Orthorhombic Fe2Co3Ag3 from first principles

Fe2Co3Ag3 was modelled from Fe2Co3Au3 (Pmmm; itself made from Ni3Fe by substitution) by replacing Au by Ag.

Structure relaxed by PBE in the program VASP. Relaxed separately: the machine-learned potential MACE-MPA-0.

Computing times, on virtual CPUs of a shared server
Method | k-points | One run
PBE (VASP) | 10×10×5 | 2.6 min on 16 CPUs
MACE-MPA-0 | n/a | under 1 s on 1 CPU
One run is the wall time to compute the 8-atom cell from scratch, at fixed geometry with those k-points, plus any analysis of its bands, orbitals and charges, which differs between methods.

A machine-learned potential finds that this structure, once disturbed, distorts and gains at least 41 meV per atom. The density of states is a broadened average over interpolated bands, and can be 20% or more from the value at the Fermi level itself. The spins were started parallel, and another order may lie lower.

The crystal is orthorhombic (Pmmm). Its primitive cell in extended XYZ format, in Å:
8
Lattice="3.797 0 0 0 3.8778 0 0 0 7.4867" pbc="T T T"
Fe 0 0 0
Fe 0 0 3.743
Co 1.899 0 2.062
Co 1.899 1.939 3.743
Co 1.899 0 5.425
Ag 1.899 1.939 0
Ag 0 1.939 1.936
Ag 0 1.939 5.55

At 0 K, MACE-MPA-0 finds it unstable, with imaginary vibration in a supercell of 32 atoms (down to 73i cm⁻¹). In PBE it is unstable against its elements.

Property | PBE | MACE-MPA-0
Formation energy (eV/atom) | 0.351 | 0.377
Spin moment per atom (μB) | 1.34 | n/a
Volume per atom (Å³) | 13.78 | 13.88
Bulk modulus (GPa) | n/a | 139
Density of states at E_F (states/eV per atom) | 0.82 | n/a

It has no band gap in PBE, and the states at the Fermi level are mainly Co d and Fe d.